MoVP2I2 (P-6m2)

This crystal was derived from MoVP2Cl2 (P-6m2; itself made from MoS2 by substitution) by replacing Cl by I.

How was it computed?
Structure relaxed by r2SCAN+rVV10 in the program VASP. Also run on that structure: LDA+U (GPAW; U = 3.25 eV on V 3d). Relaxed separately: rev-vdW-DF2 (VASP).

Computing times, on virtual CPUs of a shared Intel Xeon server
Method | k-points | One run
r2SCAN+rVV10 (VASP) | 13×13×3 | not given
rev-vdW-DF2 (VASP) | 13×13×3 | not given
LDA+U (GPAW) | 13×13×3 | 7.5 min on 2 CPUs
LAK (VASP) | 13×13×3 | not given
One run is the wall time to compute the 6-atom cell from scratch, at fixed geometry with those k-points, plus any analysis of its bands, orbitals and charges, which differs between methods.

The cell's proportions changed by 28% as it relaxed. A machine-learned potential finds that this structure, once disturbed, distorts and gains at least 173 meV per atom. r2SCAN+rVV10 tends to overstate a metal's moments. The formation energy's elemental references include the I2 molecule and orthorhombic P. The density of states is a broadened average over interpolated bands, and can be 20% or more from the value at the Fermi level itself. The spins were started parallel, and another order may lie lower.

What does the calculation predict?
Property | Method and value
Formation energy (eV/atom) | r2SCAN+rVV10 gives −0.101
Spin moment per atom (μB) | r2SCAN+rVV10 gives 0.50, rev-vdW-DF2 gives 0.35, LDA+U gives 0.50
Volume per atom (Å³) | r2SCAN+rVV10 gives 24.60, rev-vdW-DF2 gives 23.86
Density of states at E_F (states/eV per atom) | r2SCAN+rVV10 gives 0.39, rev-vdW-DF2 gives 0.89, LDA+U gives 0.71

It has no band gap in r2SCAN+rVV10, and the states at the Fermi level are mainly Mo d and V d. Local-orbital LDA in the program CP2K has no result, as it didn't converge within the allowed steps.

Where are the atoms?
{"space_group": "P-6m2 (No. 187)", "abc_angstrom": [3.699, 3.699, 12.454], "angles": [90, 90, 120], "sites": [["P", "2i", 0.6667, 0.3333, 0.4115], ["I", "2h", 0.3333, 0.6667, 0.1467], ["V", "1d", 0.3333, 0.6667, 0.5], ["Mo", "1e", 0.6667, 0.3333, 0]]}